Relaxed structures: CsKO2

In CsKO2, every K atom was replaced by Li, Na or Rb. Each began in the structure of CsKO2, and the atoms and the lattice relaxed within its symmetry.

CsKO2 (C2/c), relaxed in PBEsol (VASP):
{"group": "C2/c", "cell": {"a": 7.154, "b": 7.323, "c": 6.889, "beta": 99.29}, "sites": [["Cs", "4e", 0, 0.1077, 0.75], ["K", "4e", 0, 0.4047, 0.25], ["O", "8f", 0.236, 0.1663, 0.4372]]}

CsKO2 (C2/c), relaxed in HSE06 (VASP):
{"group": "C2/c", "cell": {"a": 7.242, "b": 7.452, "c": 6.976, "beta": 99.16}, "sites": [["Cs", "4e", 0, 0.1082, 0.75], ["K", "4e", 0, 0.4007, 0.25], ["O", "8f", 0.2393, 0.1676, 0.439]]}

CsLiO2 (C2/c), relaxed in PBEsol (VASP):
{"group": "C2/c", "cell": {"a": 7.105, "b": 8.324, "c": 5.959, "beta": 119.02}, "sites": [["Cs", "4e", 0, 0.1274, 0.25], ["Li", "4e", 0, 0.2939, 0.75], ["O", "8f", 0.2453, 0.327, 0.0661]]}

CsNaO2 (C2/c), relaxed in PBEsol (VASP):
{"group": "C2/c", "cell": {"a": 7.133, "b": 7.187, "c": 6.649, "beta": 108.73}, "sites": [["Cs", "4e", 0, 0.1402, 0.75], ["Na", "4e", 0, 0.3591, 0.25], ["O", "8f", 0.2362, 0.1565, 0.4451]]}

CsNaO2 (C2/c), relaxed in HSE06 (VASP):
{"group": "C2/c", "cell": {"a": 7.214, "b": 7.282, "c": 6.805, "beta": 109.55}, "sites": [["Cs", "4e", 0, 0.1449, 0.75], ["Na", "4e", 0, 0.3468, 0.25], ["O", "8f", 0.2397, 0.1569, 0.4503]]}

CsRbO2 (C2/c), relaxed in PBEsol (VASP):
{"group": "C2/c", "cell": {"a": 7.255, "b": 7.441, "c": 7.008, "beta": 95.12}, "sites": [["Cs", "4e", 0, 0.0945, 0.75], ["O", "8f", 0.2398, 0.1697, 0.4359], ["Rb", "4e", 0, 0.4151, 0.25]]}

CsRbO2 (C2/c), held on the lattice of CsKO2, relaxed in r2SCAN (VASP):
{"group": "C2/c", "cell": {"a": 7.232, "b": 7.391, "c": 6.953, "beta": 99.78}, "sites": [["Cs", "4e", 0, 0.1045, 0.75], ["O", "8f", 0.2341, 0.1683, 0.4347], ["Rb", "4e", 0, 0.4234, 0.25]]}

CsRbO2 (C2/c), held on the lattice of CsKO2, relaxed in PBEsol (VASP):
{"group": "C2/c", "cell": {"a": 7.154, "b": 7.323, "c": 6.889, "beta": 99.29}, "sites": [["Cs", "4e", 0, 0.1014, 0.75], ["O", "8f", 0.2333, 0.1688, 0.4343], ["Rb", "4e", 0, 0.4245, 0.25]]}

CsRbO2 (C2/c), held on the lattice of CsKO2, relaxed in HSE06 (VASP):
{"group": "C2/c", "cell": {"a": 7.242, "b": 7.452, "c": 6.976, "beta": 99.16}, "sites": [["Cs", "4e", 0, 0.1016, 0.75], ["O", "8f", 0.2365, 0.1702, 0.4359], ["Rb", "4e", 0, 0.421, 0.25]]}
